Computed properties of CdBe2N2 (P-3m1)

This crystal was derived from MgBe2N2 (P-3m1) by replacing Mg by Cd.

Method
We optimised the atoms and lattice with plane-wave PBEsol in VASP, keeping the symmetry. We then ran G0W0@LDA (ABINIT) and rSCAN (Quantum ESPRESSO) on the result. For comparison we relaxed it with the machine-learned potential PET-MAD-S 1.6.

Computing times, on virtual CPUs of a shared Intel Xeon server
Method | k-points | One run
PBEsol (VASP) | 10×10×5 | not given
rSCAN (Quantum ESPRESSO) | 10×10×5 | 3.6 min on 1 CPU
HSE06@PBE (GPAW) | 5×5×3 | not given
G0W0@LDA (ABINIT) | 5×5×2 | not given
PET-MAD-S 1.6 | n/a | under 1 s on 1 CPU
One run is the wall time to compute the 5-atom cell from scratch, at fixed geometry with those k-points, plus any analysis of its bands, orbitals and charges, which differs between methods.

The G0W0@LDA gap is rough, as its k-mesh is coarse.

Structure
data_CdBe2N2
_symmetry_space_group_name_H-M 'P-3m1'
_symmetry_Int_Tables_number 164
_cell_length_a 3.014
_cell_length_b 3.014
_cell_length_c 5.634
_cell_angle_alpha 90
_cell_angle_beta 90
_cell_angle_gamma 120
loop_
_atom_site_label
_atom_site_fract_x
_atom_site_fract_y
_atom_site_fract_z
Be1 0.6667 0.3333 0.3767
N1 0.3333 0.6667 0.3059
Cd1 0 0 0

Properties
Property | Method and value
Band gap (eV) | PBEsol gives 1.31, G0W0@LDA gives 2.51, rSCAN gives 1.59
Formation energy (eV/atom) | PBEsol gives −0.515, PET-MAD-S 1.6 gives −0.581
Volume per atom (Å³) | PBEsol gives 8.86, PET-MAD-S 1.6 gives 8.88
Mean static permittivity | PBEsol gives 27.2
Bulk modulus (GPa) | PBEsol gives 187, PET-MAD-S 1.6 gives 183
Harmonic-mean electron mass (m_e) | PBEsol gives 0.224, rSCAN gives 0.227
Harmonic-mean hole mass (m_e) | PBEsol gives 0.64, rSCAN gives 0.64
Long-wavelength refractive index | PBEsol gives 2.74

In PBEsol the gap is indirect; the valence edge is mainly N p; the conduction edge is mainly N s and Cd s.

Stability
At 0 K, PBEsol finds no imaginary vibration at the zone centre.